Relaxed structures: In4NPAs2

Films of In4NPAs2 with (11-20) faces were cut to different thicknesses. Each has the bulk's composition, and bare surfaces. Indices refer to the conventional cell of the ordered crystal (R3m). The in-plane lattice was held at the bulk's, and all atoms relaxed.

In4NPAs2 (R3m), relaxed in PBEsol:
{"group": "R3m", "cell": {"a": 4.067, "c": 40.344}, "sites": [["As", "3a", 0, 0, 0.5629], ["As", "3a", 0, 0, 0.8059], ["In", "3a", 0, 0, 0.0077], ["In", "3a", 0, 0, 0.2556], ["In", "3a", 0, 0, 0.4982], ["In", "3a", 0, 0, 0.7404], ["N", "3a", 0, 0, 0.0613], ["P", "3a", 0, 0, 0.3181]]}

The (11-20) surface of In4NPAs2 (R3m), 4.1 Å film, relaxed in PBEsol:
16
Lattice="13.6513 0 0 -1.2116 6.939 0 0 0 15.0335" pbc="T T F"
As 9.27 0.191 6.01
As 5.375 2.234 6.094
P 11.834 5.165 6.181
In 6.879 0.329 7.097
In 9.511 5.268 7.179
In 3.037 2.115 7.276
N 1.705 3.705 7.293
In -0.355 3.544 7.428
In 0.251 0.075 7.606
N 2.311 0.236 7.741
In 2.431 5.584 7.757
In 10.116 1.799 7.855
In 6.273 3.799 7.937
P 12.439 1.696 8.852
As 4.769 5.704 8.939
As 8.665 3.66 9.023

The (11-20) surface of In4NPAs2 (R3m), 6.1 Å film, relaxed in PBEsol:
24
Lattice="13.6513 0 0 -1.2116 6.939 0 0 0 17.067" pbc="T T F"
As 9.375 0.533 6.067
As 5.331 2.244 6.108
P 12.083 5.7 6.223
In 6.857 0.215 6.694
In 9.621 5.417 6.739
In -0.314 3.627 6.843
N 1.763 3.679 6.881
In 2.881 1.893 7.014
N 2.401 0.287 8.534
In 9.916 1.434 8.534
P 12.429 1.933 8.534
In 6.005 3.198 8.534
As 8.642 3.742 8.534
In 2.162 5.104 8.534
As 4.77 5.516 8.534
In -0.968 6.769 8.534
In 2.881 1.893 10.053
In -0.314 3.627 10.224
N 1.763 3.679 10.186
In 9.621 5.417 10.328
In 6.857 0.215 10.373
P 12.083 5.7 10.844
As 9.375 0.533 11
As 5.331 2.244 10.959

The (11-20) surface of In4NPAs2 (R3m), 8.1 Å film, relaxed in PBEsol:
32
Lattice="13.6513 0 0 -1.2116 6.939 0 0 0 19.1005" pbc="T T F"
As 9.358 0.519 5.981
As 5.258 2.228 6.006
P 12.136 5.681 6.153
In 6.848 0.297 6.775
In 9.682 5.49 6.766
In -0.321 3.658 7.014
N 1.757 3.655 7.156
In 2.958 1.912 7.254
In 6.091 3.392 8.23
In 9.972 1.54 8.347
In -0.948 6.816 8.398
As 8.683 3.809 8.485
N 2.394 0.31 8.615
P 12.478 1.963 8.639
In 2.165 5.152 8.609
As 4.784 5.619 8.621
In 2.771 1.683 10.491
As 5.39 2.15 10.479
N 1.789 3.779 10.485
P 11.872 5.432 10.462
As 9.288 0.34 10.616
In -0.342 3.347 10.703
In 9.367 5.009 10.754
In 5.485 6.861 10.87
In 2.353 5.382 11.846
N 2.363 0.186 11.945
In 0.285 0.189 12.086
In 10.288 2.02 12.334
In 6.243 3.767 12.325
P 12.742 2.212 12.947
As 8.753 3.988 13.119
As 4.653 5.698 13.095

The (11-20) surface of In4NPAs2 (R3m), 10.2 Å film, relaxed in PBEsol:
40
Lattice="13.6513 0 0 -1.2116 6.939 0 0 0 21.134" pbc="T T F"
As 9.385 0.577 5.937
As 5.233 2.264 6.059
P 12.191 5.753 6.183
In 6.866 0.331 6.673
In 9.708 5.539 6.687
In -0.254 3.708 6.961
N 1.799 3.659 7.247
In 2.974 1.905 7.361
In 9.99 1.572 8.326
In 6.074 3.388 8.318
As 8.69 3.831 8.375
As 4.745 5.615 8.443
P 12.489 1.987 8.526
In -0.95 6.824 8.48
N 2.393 0.306 8.77
In 2.165 5.114 8.787
As 9.307 0.381 10.567
In 2.699 1.616 10.567
As 5.343 2.184 10.567
In -0.383 3.341 10.567
N 1.758 3.806 10.567
In 9.438 5.078 10.567
P 11.964 5.524 10.567
In 5.52 6.903 10.567
In 2.165 5.114 12.347
N 2.393 0.306 12.364
P 12.489 1.987 12.608
As 4.745 5.615 12.691
In -0.95 6.824 12.654
In 9.99 1.572 12.808
In 6.074 3.388 12.816
As 8.69 3.831 12.759
In 2.974 1.905 13.773
N 1.799 3.659 13.887
In -0.254 3.708 14.173
In 9.708 5.539 14.447
In 6.866 0.331 14.461
P 12.191 5.753 14.951
As 5.233 2.264 15.075
As 9.385 0.577 15.197
